Relaxed structures: Pd2In3

Films of Pd2In3 with (0001) faces were cut to different thicknesses. Each has the bulk's composition, and bare surfaces. The in-plane lattice was held at the bulk's, and all atoms relaxed.

The (0001) surface of Pd2In3 (P-3m1), 5.6 Å film, relaxed in PBE (Quantum ESPRESSO):
5
Lattice="4.6034 0 0 -2.3017 3.9867 0 0 0 17.0085" pbc="T T F"
In 0 2.658 6.557
Pd 2.302 1.329 7.541
In 0 0 8.504
Pd 0 2.658 9.468
In 2.302 1.329 10.452

The (0001) surface of Pd2In3 (P-3m1), 11.3 Å film, relaxed in PBE (Quantum ESPRESSO):
10
Lattice="4.6034 0 0 -2.3017 3.9867 0 0 0 22.6358" pbc="T T F"
In 0 2.658 6.523
Pd 2.302 1.329 7.643
In 0 0 8.418
Pd 0 2.658 9.446
In 2.302 1.329 10.437
In 0 2.658 12.198
Pd 2.302 1.329 13.19
In 0 0 14.218
Pd 0 2.658 14.993
In 2.302 1.329 16.112

The (0001) surface of Pd2In3 (P-3m1), 16.9 Å film, relaxed in PBE (Quantum ESPRESSO):
15
Lattice="4.6034 0 0 -2.3017 3.9867 0 0 0 28.2631" pbc="T T F"
In 0 2.658 6.544
Pd 2.302 1.329 7.618
In 0 0 8.451
Pd 0 2.658 9.431
In 2.302 1.329 10.475
In 0 2.658 12.166
Pd 2.302 1.329 13.283
In 0 0 14.132
Pd 0 2.658 14.98
In 2.302 1.329 16.097
In 0 2.658 17.788
Pd 2.302 1.329 18.832
In 0 0 19.812
Pd 0 2.658 20.645
In 2.302 1.329 21.719
